Crystal record: AgInCl4 (C2/m)

AgInCl4 was modelled from AuAlCl4 (C2/m; itself made from CdCl2 by substitution) by replacing Al by In, then replacing Au by Ag.

Structure relaxed by PBE+D3(BJ) in the program VASP. Also run on that structure: the hybrid HSE06 (VASP) and LAK (VASP). Relaxed separately: the machine-learned potential PET-OMAD-S+D3(BJ).

Computing times, on virtual CPUs of a shared server
Method | k-points | One run
PBE+D3(BJ) (VASP) | 7×7×4 | 3.2 min on 1 CPU
LAK (VASP) | 7×7×4 | 6.5 min on 2 CPUs
HSE06 (VASP) | 4×4×2 | 5.4 min on 6 CPUs
PET-OMAD-S+D3(BJ) | n/a | under 1 s on 1 CPU
One run is the wall time to compute the 6-atom cell from scratch, at fixed geometry with those k-points, plus any analysis of its bands, orbitals and charges, which differs between methods.

The crystal is monoclinic (C2/m). Its primitive cell in POSCAR format:
AgInCl4
1.0
5.9179 -1.9096 -0.1405
5.9179 1.9096 -0.1405
-1.2858 0 6.6923
In Cl Ag
1 4 1
Direct
0 0 0
0.8791 0.8791 0.6555
0.6259 0.6259 0.8977
0.3741 0.3741 0.1023
0.1209 0.1209 0.3445
0.5 0.5 0.5

In has 6 Cl at 2.48 to 2.61 Å; Ag has 6 Cl at 2.73 to 2.80 Å.

Property | Method and value
Band gap (eV) | PBE+D3(BJ) gives 1.80, HSE06 gives 3.25, LAK gives 2.44
Formation energy (eV/atom) | PBE+D3(BJ) gives −0.963, PET-OMAD-S+D3(BJ) gives −0.946
Volume per atom (Å³) | PBE+D3(BJ) gives 25.09, PET-OMAD-S+D3(BJ) gives 23.33
Bulk modulus (GPa) | PET-OMAD-S+D3(BJ) gives 23
Harmonic-mean electron mass (m_e) | PBE+D3(BJ) gives 0.476
Highest TO phonon at Γ (cm⁻¹) | PET-OMAD-S+D3(BJ) gives 295

In PBE+D3(BJ) the gap is indirect; the valence edge is mainly Ag d and Cl p; the conduction edge is mainly In s and Cl p.

At 0 K, local-orbital LDA in the program SIESTA finds no imaginary vibration at the zone centre.